Orthorhombic Sc2ZrTe4 from first principles

Sc2ZrTe4 was modelled from Sc2HfS4 (Cmmm) by replacing S by Te, then replacing Hf by Zr.

Structure relaxed by r2SCAN in a DFT program. Relaxed separately: the hybrid HSE06, PBEsol and the machine-learned potential PET-OMat-S.

Computing times, on virtual CPUs of a shared Intel Xeon server
Method | k-points | One run
r2SCAN | 6×6×9 | 2.6 min on 1 CPU
PBEsol | 6×6×9 | 1.8 min on 1 CPU
HSE06 | 5×5×7 | 2.3 min on 6 CPUs
HSE12 | 5×5×7 | 2 min on 8 CPUs
PET-OMat-S | n/a | under 1 s on 1 CPU
One run is the wall time to compute the 7-atom cell from scratch, at fixed geometry with those k-points, plus any analysis of its bands, orbitals and charges, which differs between methods.

HSE06 tends to make a metal's bands too wide and its moments too large, so a GGA is often nearer to measurement. The density of states is a broadened average over interpolated bands, and can be 20% or more from the value at the Fermi level itself.

The crystal is orthorhombic (Cmmm). Its primitive cell in fractional coordinates:
a, b, c = 7.139, 7.139, 4.068 Å; α, β, γ = 90°, 90°, 107.86°
Te 0.2466 0.2466 0
Te 0.7534 0.7534 0
Te 0.758 0.242 0.5
Te 0.242 0.758 0.5
Sc 0 0.5 0
Sc 0.5 0 0
Zr 0.5 0.5 0.5

At 0 K, r2SCAN finds no imaginary vibration at the zone centre.

Formation energy (eV/atom): r2SCAN gives −1.284, HSE06 gives −1.268, PBEsol gives −1.126, PET-OMat-S gives −1.108
Volume per atom (Å³): r2SCAN gives 28.19, HSE06 gives 27.66, PBEsol gives 26.72, PET-OMat-S gives 28.09
Bulk modulus (GPa): PBEsol gives 55, PET-OMat-S gives 49
Density of states at E_F (states/eV per atom): r2SCAN gives 0.64, HSE06 gives 0.48, PBEsol gives 0.60
Shear modulus (GPa): PBEsol gives 34, PET-OMat-S gives 30
Debye temperature from elasticity (K): PBEsol gives 261, PET-OMat-S gives 248
Highest phonon at Γ (cm⁻¹): r2SCAN gives 226, PBEsol gives 241, PET-OMat-S gives 224

It has no band gap in r2SCAN, and the states at the Fermi level are mainly Sc d and Zr d. It has none in HSE06 or HSE12 either.